Crystal record: GdAu6In6 (C2/m)

The starting structure is that of TbCu6In6 (Immm), with Tb replaced by Gd, and Cu replaced by Au.

VASP relaxed the atoms and the lattice in PBE+U, with PBE PAW potentials (In_d, Gd, Au), a 520 eV cutoff, Gaussian smearing of 0.1 eV, U = 6 eV on Gd f and 4×4×3 k-points along the computed cell's own vectors. The spins are collinear and spin–orbit coupling is left out, so no moment has an orbital part. An atom's moment is the part within a sphere round it, so the atoms' moments needn't add up to the cell's. In a test, a search of spin orders like the one below ended with antiparallel spins for three in four known antiferromagnets, and with parallel ones for seven in eight ferromagnets.

Computing times, on virtual CPUs of a shared server
Method | k-points | Work | Runs | Total CPU time
PBE+U (VASP) | 4×4×3 | 1 cell of 26 atoms, relaxed | 14 | 26 h
A total includes any relaxation, mostly from another method's geometry, and further runs for band edges, spin states, other properties or references, whose cells and meshes can differ.

A machine-learned potential finds that the relaxed structure, once disturbed, distorts and gains about 34 meV per atom or more. The relaxed crystal lies within 0.1 Å of the higher symmetry Immm. In a test of crystals so near a higher symmetry, about one in twenty had stopped over 1 meV per atom short of its minimum. The PBE+U formation energy is against the pure elements, each relaxed by the same method, and has no fitted corrections. In a test on known compounds, such values lay typically 0.05 eV per atom from measured enthalpies, and over 0.18 in one case of ten. It doesn't show whether the crystal is stable against other compounds.

The crystal is monoclinic (C2/m). Its 26-atom cell in fractional coordinates:
a, b, c = 7.498, 7.498, 11.282 Å; α, β, γ = 70.42°, 109.58°, 96.6°
In 0.1713 0.8287 0.8251
In 0.3287 0.6713 0.6749
In 0.657 0.657 0
In 0.343 0.343 0
In 0.9313 0.4313 0.75
In 0.5687 0.0687 0.75
In 0.6713 0.3287 0.3251
In 0.8287 0.1713 0.1749
In 0.157 0.157 0.5
In 0.843 0.843 0.5
In 0.4313 0.9313 0.25
In 0.0687 0.5687 0.25
Gd 0 0 0
Gd 0.5 0.5 0.5
Au 0.5 0 0
Au 0.25 0.25 0.75
Au 0 0.5 0
Au 0.75 0.75 0.75
Au 0.6379 0.3621 0.8691
Au 0.8621 0.1379 0.6309
Au 0 0.5 0.5
Au 0.75 0.75 0.25
Au 0.5 0 0.5
Au 0.25 0.25 0.25
Au 0.1379 0.8621 0.3691
Au 0.3621 0.6379 0.1309

Spin moments in μB, in the same order of atoms:
PBE+U: 0.00 0.00 0.00 0.00 0.00 0.00 0.00 0.00 0.00 0.00 0.00 0.00 6.99 −6.99 0.00 0.00 0.00 0.00 0.00 0.00 0.00 0.00 0.00 0.00 0.00 0.00

Net spin moment of the 26-atom cell: PBE+U gives 0.00 μB
Formation energy: PBE+U gives −0.255 eV/atom
Volume: PBE+U gives 21.66 Å³ per atom

In PBE+U the state given has antiparallel spins that cancel, and no gap or one of under 0.1 eV. Its spins started with sizes of 7 μB on Gd. The cell was doubled to hold this order. The crystal was first relaxed from a start with parallel spins, and two other patterns of signs were then tried at that geometry. The lower lay 4 meV per atom of Gd below the first state, so it was relaxed in its turn and is the one given. The first had parallel spins, with a net moment of 14.64 μB for this cell. So small a difference leaves the true order open. The relaxation kept the symmetry of the atoms and their starting spins. Any distortions of under 0.02 Å were then averaged out. The crystal started in the space group Immm and ended in C2/m. That change may belong to this one state at 0 K, and need not be seen in a sample.